Relaxed structures: TiTaNbC3

Biaxial strain was applied to TiTaNbC3 in the (001) plane. Positive strain is tensile. The atoms and the rest of the lattice relaxed, so that the only stress is the imposed one.

TiTaNbC3 (I4mm), relaxed in RPBE (GPAW):
{"group": "I4mm", "cell": {"a": 3.154, "c": 13.357}, "sites": [["C", "2a", 0, 0, 0.1681], ["C", "2a", 0, 0, 0.4981], ["C", "2a", 0, 0, 0.8337], ["Nb", "2a", 0, 0, 0.6704], ["Ta", "2a", 0, 0, 0.9971], ["Ti", "2a", 0, 0, 0.3326]]}

TiTaNbC3 (I4mm), -1.6% biaxial strain in the (001) plane, relaxed in r2SCAN (VASP):
{"group": "I4mm", "cell": {"a": 3.087, "c": 13.382}, "sites": [["C", "2a", 0, 0, 0.1677], ["C", "2a", 0, 0, 0.4982], ["C", "2a", 0, 0, 0.8341], ["Nb", "2a", 0, 0, 0.6714], ["Ta", "2a", 0, 0, 0.9961], ["Ti", "2a", 0, 0, 0.3325]]}

TiTaNbC3 (I4mm), -1.6% biaxial strain in the (001) plane, relaxed in LDA (VASP):
{"group": "I4mm", "cell": {"a": 3.051, "c": 13.2}, "sites": [["C", "2a", 0, 0, 0.1683], ["C", "2a", 0, 0, 0.4979], ["C", "2a", 0, 0, 0.8338], ["Nb", "2a", 0, 0, 0.6705], ["Ta", "2a", 0, 0, 0.9968], ["Ti", "2a", 0, 0, 0.3327]]}

TiTaNbC3 (I4mm), -1.6% biaxial strain in the (001) plane, relaxed in PBEsol (CP2K):
{"group": "I4mm", "cell": {"a": 3.063, "c": 13.262}, "sites": [["C", "2a", 0, 0, 0.1677], ["C", "2a", 0, 0, 0.498], ["C", "2a", 0, 0, 0.8343], ["Nb", "2a", 0, 0, 0.6707], ["Ta", "2a", 0, 0, 0.9966], ["Ti", "2a", 0, 0, 0.3327]]}

TiTaNbC3 (I4mm), -0.8% biaxial strain in the (001) plane, relaxed in r2SCAN (VASP):
{"group": "I4mm", "cell": {"a": 3.112, "c": 13.328}, "sites": [["C", "2a", 0, 0, 0.168], ["C", "2a", 0, 0, 0.498], ["C", "2a", 0, 0, 0.8341], ["Nb", "2a", 0, 0, 0.6709], ["Ta", "2a", 0, 0, 0.9965], ["Ti", "2a", 0, 0, 0.3326]]}

TiTaNbC3 (I4mm), -0.8% biaxial strain in the (001) plane, relaxed in LDA (VASP):
{"group": "I4mm", "cell": {"a": 3.076, "c": 13.16}, "sites": [["C", "2a", 0, 0, 0.1684], ["C", "2a", 0, 0, 0.4978], ["C", "2a", 0, 0, 0.8338], ["Nb", "2a", 0, 0, 0.6703], ["Ta", "2a", 0, 0, 0.997], ["Ti", "2a", 0, 0, 0.3327]]}

TiTaNbC3 (I4mm), -0.8% biaxial strain in the (001) plane, relaxed in PBEsol (CP2K):
{"group": "I4mm", "cell": {"a": 3.087, "c": 13.218}, "sites": [["C", "2a", 0, 0, 0.1679], ["C", "2a", 0, 0, 0.4978], ["C", "2a", 0, 0, 0.8343], ["Nb", "2a", 0, 0, 0.6704], ["Ta", "2a", 0, 0, 0.9968], ["Ti", "2a", 0, 0, 0.3327]]}

TiTaNbC3 (I4mm), +0.8% biaxial strain in the (001) plane, relaxed in r2SCAN (VASP):
{"group": "I4mm", "cell": {"a": 3.162, "c": 13.241}, "sites": [["C", "2a", 0, 0, 0.1682], ["C", "2a", 0, 0, 0.4977], ["C", "2a", 0, 0, 0.834], ["Nb", "2a", 0, 0, 0.6705], ["Ta", "2a", 0, 0, 0.9968], ["Ti", "2a", 0, 0, 0.3327]]}

TiTaNbC3 (I4mm), +0.8% biaxial strain in the (001) plane, relaxed in LDA (VASP):
{"group": "I4mm", "cell": {"a": 3.125, "c": 13.082}, "sites": [["C", "2a", 0, 0, 0.1686], ["C", "2a", 0, 0, 0.4976], ["C", "2a", 0, 0, 0.8337], ["Nb", "2a", 0, 0, 0.67], ["Ta", "2a", 0, 0, 0.9972], ["Ti", "2a", 0, 0, 0.3329]]}

TiTaNbC3 (I4mm), +0.8% biaxial strain in the (001) plane, relaxed in PBEsol (CP2K):
{"group": "I4mm", "cell": {"a": 3.137, "c": 13.138}, "sites": [["C", "2a", 0, 0, 0.1682], ["C", "2a", 0, 0, 0.4976], ["C", "2a", 0, 0, 0.8342], ["Nb", "2a", 0, 0, 0.6701], ["Ta", "2a", 0, 0, 0.9971], ["Ti", "2a", 0, 0, 0.3329]]}

TiTaNbC3 (I4mm), +1.6% biaxial strain in the (001) plane, relaxed in r2SCAN (VASP):
{"group": "I4mm", "cell": {"a": 3.187, "c": 13.198}, "sites": [["C", "2a", 0, 0, 0.1684], ["C", "2a", 0, 0, 0.4976], ["C", "2a", 0, 0, 0.834], ["Nb", "2a", 0, 0, 0.6704], ["Ta", "2a", 0, 0, 0.9969], ["Ti", "2a", 0, 0, 0.3328]]}

TiTaNbC3 (I4mm), +1.6% biaxial strain in the (001) plane, relaxed in LDA (VASP):
{"group": "I4mm", "cell": {"a": 3.15, "c": 13.045}, "sites": [["C", "2a", 0, 0, 0.1687], ["C", "2a", 0, 0, 0.4975], ["C", "2a", 0, 0, 0.8337], ["Nb", "2a", 0, 0, 0.6699], ["Ta", "2a", 0, 0, 0.9973], ["Ti", "2a", 0, 0, 0.3329]]}

TiTaNbC3 (I4mm), +1.6% biaxial strain in the (001) plane, relaxed in RPBE (GPAW):
{"group": "I4mm", "cell": {"a": 3.205, "c": 13.277}, "sites": [["C", "2a", 0, 0, 0.1683], ["C", "2a", 0, 0, 0.4979], ["C", "2a", 0, 0, 0.8336], ["Nb", "2a", 0, 0, 0.6701], ["Ta", "2a", 0, 0, 0.9973], ["Ti", "2a", 0, 0, 0.3327]]}

TiTaNbC3 (I4mm), +1.6% biaxial strain in the (001) plane, relaxed in PBEsol (CP2K):
{"group": "I4mm", "cell": {"a": 3.162, "c": 13.101}, "sites": [["C", "2a", 0, 0, 0.1683], ["C", "2a", 0, 0, 0.4975], ["C", "2a", 0, 0, 0.8341], ["Nb", "2a", 0, 0, 0.67], ["Ta", "2a", 0, 0, 0.9972], ["Ti", "2a", 0, 0, 0.3329]]}

TiTaNbC3 (I4mm), +1.6% biaxial strain in the (001) plane, other dimensions held, relaxed in r2SCAN (VASP):
{"group": "I4mm", "cell": {"a": 3.187, "c": 13.284}, "sites": [["C", "2a", 0, 0, 0.1682], ["C", "2a", 0, 0, 0.4977], ["C", "2a", 0, 0, 0.834], ["Nb", "2a", 0, 0, 0.6706], ["Ta", "2a", 0, 0, 0.9967], ["Ti", "2a", 0, 0, 0.3327]]}

TiTaNbC3 (I4mm), +1.6% biaxial strain in the (001) plane, other dimensions held, relaxed in LDA (VASP):
{"group": "I4mm", "cell": {"a": 3.15, "c": 13.12}, "sites": [["C", "2a", 0, 0, 0.1686], ["C", "2a", 0, 0, 0.4976], ["C", "2a", 0, 0, 0.8338], ["Nb", "2a", 0, 0, 0.6701], ["Ta", "2a", 0, 0, 0.9972], ["Ti", "2a", 0, 0, 0.3329]]}

TiTaNbC3 (I4mm), +1.6% biaxial strain in the (001) plane, other dimensions held, relaxed in PBEsol (CP2K):
{"group": "I4mm", "cell": {"a": 3.162, "c": 13.177}, "sites": [["C", "2a", 0, 0, 0.1682], ["C", "2a", 0, 0, 0.4976], ["C", "2a", 0, 0, 0.8342], ["Nb", "2a", 0, 0, 0.6701], ["Ta", "2a", 0, 0, 0.997], ["Ti", "2a", 0, 0, 0.3329]]}
